Relaxed structures: NbAlMo

Films of NbAlMo with (11-20) faces were cut to different thicknesses. Each has the bulk's composition, and bare surfaces. The in-plane lattice was held at the bulk's, and all atoms relaxed.

The (11-20) surface of NbAlMo (P3m1), 4.5 Å film, relaxed in PBEsol:
6
Lattice="2.7375 0 0 0 7.8015 0 0 0 15.2523" pbc="T T F"
Al 1.813 1.338 6.528
Nb 0.706 6.548 6.497
Mo 0.219 3.816 6.696
Mo 0.219 7.717 8.556
Al 1.813 5.238 8.724
Nb 0.706 2.648 8.755

The (11-20) surface of NbAlMo (P3m1), 6.8 Å film, relaxed in PBEsol:
9
Lattice="2.7375 0 0 0 7.8015 0 0 0 17.5046" pbc="T T F"
Al 1.849 1.316 6.517
Nb 0.649 6.496 6.548
Mo 0.23 3.896 6.585
Nb 0.855 2.633 8.752
Al 1.903 5.193 8.752
Mo 2.736 7.766 8.752
Mo 0.23 3.896 10.919
Al 1.849 1.316 10.987
Nb 0.649 6.496 10.956

The (11-20) surface of NbAlMo (P3m1), 9.0 Å film, relaxed in PBEsol:
12
Lattice="2.7375 0 0 0 7.8015 0 0 0 19.7569" pbc="T T F"
Al 1.813 1.327 6.517
Nb 0.69 6.483 6.545
Mo 0.188 3.876 6.616
Mo 0.051 7.785 8.702
Nb 0.817 2.633 8.777
Al 1.916 5.201 8.761
Al 1.916 1.3 10.996
Nb 0.817 6.534 10.98
Mo 0.051 3.884 11.055
Mo 0.188 7.777 13.141
Nb 0.69 2.583 13.212
Al 1.813 5.228 13.24

The (11-20) surface of NbAlMo (P3m1), 11.3 Å film, relaxed in PBEsol:
15
Lattice="2.7375 0 0 0 7.8015 0 0 0 22.0092" pbc="T T F"
Al 1.838 1.314 6.487
Nb 0.696 6.492 6.546
Mo 0.172 3.901 6.635
Mo 0.018 7.778 8.721
Nb 0.831 2.602 8.75
Al 1.871 5.202 8.778
Al 1.916 1.306 11.005
Mo 0.151 3.898 11.005
Nb 0.769 6.531 11.005
Al 1.871 5.202 13.231
Nb 0.831 2.602 13.259
Mo 0.018 7.778 13.288
Mo 0.172 3.901 15.374
Al 1.838 1.314 15.522
Nb 0.696 6.492 15.463
